Relaxed structures: Fe3C

In Fe3C, one Fe atom in 24 (13-fold site) was replaced by Mn or Co. All runs used one cell of 32 atoms, in which the atoms and the lattice relaxed.

Mn substituting for Fe (13-fold site) in Fe3C (Pnma), 1 in 24, spin-polarized, relaxed in PBEsol:
32
Lattice="-4.9298 -0.0084 -4.3678 4.9306 -0.0047 -4.3687 -0.0025 -6.6675 -0.0098" pbc="T T T"
Fe -0.177 -1.666 -8.031
Mn 0.894 -6.224 -7.293
Fe 0.881 -3.794 -7.294
C -0.584 -5.014 -6.852
C 0.583 -1.683 -6.257
Fe -2.288 -5.013 -5.858
Fe 2.629 -5.009 -5.866
Fe -0.881 -2.895 -5.823
Fe -0.886 -0.456 -5.817
Fe 0.186 -5.022 -5.082
Fe -3.356 -2.89 -5.11
Fe 1.586 -2.89 -5.102
Fe -3.352 -0.465 -5.07
Fe 1.577 -0.461 -5.117
C -1.879 -1.699 -4.663
C 3.054 -1.663 -4.66
C -3.058 -4.99 -4.089
C 1.881 -5.002 -4.081
Fe -0.177 -1.672 -3.668
Fe -1.591 -6.215 -3.644
Fe 3.345 -6.235 -3.648
Fe -1.579 -3.788 -3.638
Fe 3.354 -3.795 -3.642
Fe 0.891 -6.231 -2.923
Fe 0.881 -3.802 -2.925
Fe -2.654 -1.659 -2.896
Fe 2.283 -1.682 -2.889
C -0.59 -5.016 -2.483
C 0.59 -1.653 -1.892
Fe -0.888 -2.871 -1.457
Fe -0.881 -0.442 -1.455
Fe 0.178 -4.992 -0.717

Co substituting for Fe (13-fold site) in Fe3C (Pnma), 1 in 24, spin-polarized, relaxed in PBEsol:
32
Lattice="-4.9312 0.0194 -4.3734 4.931 0.0226 -4.3732 -0.0021 -6.6798 0.0314" pbc="T T T"
Fe -0.174 -1.622 -8.027
Co 0.892 -6.145 -7.288
Fe 0.879 -3.736 -7.263
C -0.59 -4.964 -6.826
C 0.584 -1.712 -6.247
Fe -2.288 -4.992 -5.833
Fe 2.638 -4.98 -5.836
Fe -0.903 -2.864 -5.797
Fe -0.861 -0.431 -5.843
Fe 0.181 -4.99 -5.062
Fe -3.343 -2.862 -5.087
Fe 1.593 -2.859 -5.067
Fe -3.361 -0.434 -5.103
Fe 1.57 -0.428 -5.129
C -1.878 -1.623 -4.654
C 3.056 -1.615 -4.654
C -3.06 -4.951 -4.067
C 1.876 -4.999 -4.056
Fe -0.182 -1.659 -3.66
Fe -1.59 -6.22 -3.627
Fe 3.346 -6.225 -3.617
Fe -1.579 -3.787 -3.613
Fe 3.348 -3.793 -3.613
Fe 0.883 -6.212 -2.898
Fe 0.884 -3.782 -2.897
Fe 2.288 -1.665 -2.882
Fe -2.656 -1.639 -2.879
C -0.589 -5 -2.459
C 0.59 -1.68 -1.887
Fe -0.877 -0.45 -1.459
Fe -0.891 -2.88 -1.427
Fe 0.179 -5.002 -0.686
